Computed properties of YScSi (I4/mmm)

YScSi was built from YScGe (I4/mmm; itself made from LaScSi by substitution) by replacing Ge by Si.

Structure relaxed by PBE in a DFT program. Relaxed separately: the machine-learned potential PET-OMat-S and r2SCAN.

Computing times, on virtual CPUs of a shared Intel Xeon (Granite Rapids) server
Method | k-points | One run
PBE | 8×8×8 | 38 s on 1 CPU
r2SCAN | 8×8×8 | 34 s on 1 CPU
PET-OMat-S | n/a | under 1 s on 1 CPU
One run is the wall time to compute the 6-atom cell from scratch, at fixed geometry with those k-points, plus any analysis of its bands, orbitals and charges, which differs between methods.

The density of states is a broadened average over interpolated bands, and can be 20% or more from the value at the Fermi level itself.

data_YScSi
_symmetry_space_group_name_H-M 'I4/mmm'
_symmetry_Int_Tables_number 139
_cell_length_a 4.221
_cell_length_b 4.221
_cell_length_c 15.393
_cell_angle_alpha 90
_cell_angle_beta 90
_cell_angle_gamma 90
loop_
_atom_site_label
_atom_site_fract_x
_atom_site_fract_y
_atom_site_fract_z
Sc1 0 0.5 0
Si1 0 0 0.1279
Y1 0 0 0.3233

At 0 K, PBE finds no imaginary vibration at the zone centre.

Property | PBE | PET-OMat-S | r2SCAN
Formation energy (eV/atom) | −0.671 | −0.664 | −0.746
Volume per atom (Å³) | 22.86 | 22.82 | 22.91
Bulk modulus (GPa) | 74 | 70 | n/a
Density of states at E_F (states/eV per atom) | 1.27 | n/a | 1.09
Shear modulus (GPa) | 49 | 46 | n/a
Highest phonon at Γ (cm⁻¹) | 272 | 265 | n/a

It has no band gap in PBE, and the states at the Fermi level are mainly Y d and Sc d.